Relaxed structures: Pb7S2Te5

One point defect at a time was put into Pb7S2Te5: S interstitial; Pb interstitial; Li interstitial. The perfect cell has 42 atoms. Its lattice was held, and the atoms relaxed.

Pb7S2Te5 (C2/m), relaxed in PBEsol:
{"group": "C2/m", "cell": {"a": 7.699, "b": 4.445, "c": 25.501, "beta": 95.78}, "sites": [["Pb", "2d", 0, 0.5, 0.5], ["Pb", "4i", 0.0657, 0, 0.1977], ["Pb", "4i", 0.1413, 0.5, 0.924], ["Pb", "4i", 0.2171, 0, 0.651], ["S", "4i", 0.2123, 0.5, 0.1371], ["Te", "2a", 0, 0, 0], ["Te", "4i", 0.0756, 0.5, 0.7262], ["Te", "4i", 0.1415, 0, 0.4246]]}

A neutral S interstitial in Pb7S2Te5 (C2/m), 42-atom cell, relaxed in PBEsol:
43
Lattice="-6.6671 -3.8493 0 6.6671 -3.8493 0 2.2224 1.2831 25.3712" pbc="T T T"
Te 2.222 -3.853 0.023
Te -6.663 -3.847 0.027
Te -2.226 -3.848 0.023
Pb -0.007 -5.13 1.927
Pb -2.211 -1.276 1.93
Pb 2.221 -1.29 1.927
S -4.447 -2.567 3.405
S 0.002 -2.566 3.422
S 4.446 -2.565 3.422
Pb 2.221 -3.868 4.929
Pb -2.239 -3.841 4.929
Pb 0.018 0.01 4.931
Te -0.037 -5.109 6.806
Te -2.185 -1.261 6.805
Te 2.224 -1.327 6.806
Pb -4.444 -2.566 8.577
Pb -0.002 -2.566 8.752
Pb 4.444 -2.568 8.752
Te 2.22 -3.991 10.558
Te -2.347 -3.78 10.558
Te 0.128 0.074 10.566
Pb -0.268 -4.981 12.517
Pb 2.219 -1.591 12.517
Pb -1.961 -1.132 12.516
Te -4.449 -2.569 13.545
Te -0.001 -2.567 14.6
Te 4.444 -2.567 14.6
S -4.444 -2.565 15.934
Pb -2.104 -3.914 16.704
Pb 2.226 -3.715 16.704
Pb -0.116 -0.067 16.704
Te 0.047 -5.159 18.61
Te -2.273 -1.312 18.607
Te 2.223 -1.229 18.61
Pb -4.445 -2.567 20.538
Pb 0.002 -2.566 20.504
Pb 4.446 -2.564 20.504
S -2.204 -3.863 21.995
S 2.22 -3.826 21.995
S -0.019 -0.011 21.994
Pb -0.001 -5.13 23.522
Pb -2.219 -1.281 23.516
Pb 2.224 -1.285 23.522

A neutral Pb interstitial in Pb7S2Te5 (C2/m), 42-atom cell, relaxed in PBEsol:
43
Lattice="-6.6671 -3.8493 0 6.6671 -3.8493 0 2.2224 1.2831 25.3712" pbc="T T T"
Te -2.301 -3.895 0.074
Te 2.182 -3.883 0.078
Te 6.618 -3.868 0.078
Pb -0.038 -5.157 1.963
Pb 4.404 -5.153 1.963
Pb 2.164 -1.317 1.975
S 2.188 -6.422 3.433
S -0.031 -2.584 3.44
S 4.422 -2.593 3.433
Pb -2.244 -3.862 4.918
Pb 2.2 -3.871 4.934
Pb 6.637 -3.858 4.934
Te -0.013 -5.129 6.795
Te -2.226 -1.296 6.795
Te 2.222 -1.283 6.786
Pb 2.207 -6.423 8.652
Pb 0.019 -2.555 8.682
Pb 4.43 -2.576 8.652
Te -2.205 -3.839 10.469
Te 2.235 -3.827 10.543
Te 0.025 0 10.543
Pb 2.252 -1.266 12.337
Pb -0.037 -5.099 12.424
Pb -2.212 -1.331 12.424
Te 0.081 -2.519 14.121
Te 2.168 -6.138 14.36
Te 4.658 -2.751 14.36
Pb 2.923 -0.878 15.928
Pb 2.04 -3.984 16.648
Pb 6.46 -3.94 16.648
Pb -1.23 -3.276 16.813
Te -0.028 -5.383 18.663
Te 4.214 -5.031 18.663
Te 2.12 -1.342 18.863
Pb -4.514 -2.666 20.649
Pb -0.095 -2.621 20.58
Pb 4.324 -2.576 20.649
S -2.303 -3.896 22.109
S 2.1 -3.834 22.067
S -0.048 -0.113 22.067
Pb -0.063 -5.167 23.591
Pb -2.284 -1.321 23.591
Pb 2.138 -1.332 23.6

A neutral Li interstitial in Pb7S2Te5 (C2/m), 42-atom cell, relaxed in PBEsol:
43
Lattice="-6.6671 -3.8493 0 6.6671 -3.8493 0 2.2224 1.2831 25.3712" pbc="T T T"
Te 0.002 -7.695 0.014
Te -2.225 -3.851 0.013
Te 2.227 -3.849 0.014
Pb 0.001 -5.129 1.93
Pb -2.219 -1.284 1.93
Pb 2.221 -1.284 1.933
S -4.446 -2.568 3.474
S 0.001 -2.566 3.472
S 4.442 -2.567 3.474
Pb 2.223 -3.86 4.981
Pb -2.216 -3.846 4.98
Pb 6.658 -3.843 4.981
Te -0.001 -5.131 6.922
Te -2.222 -1.284 6.922
Te 2.222 -1.283 6.899
Pb -4.446 -2.584 8.779
Pb 0.016 -2.557 8.783
Pb 4.429 -2.558 8.779
Te 2.221 -3.888 10.729
Te -2.191 -3.831 10.728
Te 6.633 -3.831 10.729
Pb 2.221 -1.284 12.423
Pb -0.001 -5.133 12.657
Pb -2.223 -1.284 12.657
Te -4.447 -2.6 14.58
Te 0.028 -2.55 14.576
Te 4.414 -2.551 14.58
Li 2.219 -1.285 15.55
Pb 2.223 -4.076 16.608
Pb -2.027 -3.737 16.608
Pb 6.471 -3.736 16.608
Te 2.223 -1.283 18.39
Te -0.001 -5.133 18.526
Te -2.223 -1.284 18.526
Pb -4.444 -2.63 20.439
Pb 0.058 -2.533 20.439
Pb 4.39 -2.533 20.439
S 2.225 -3.856 21.916
S -2.212 -3.843 21.914
S 6.663 -3.844 21.916
Pb 0.001 -5.132 23.483
Pb -2.221 -1.282 23.483
Pb 2.224 -1.282 23.506
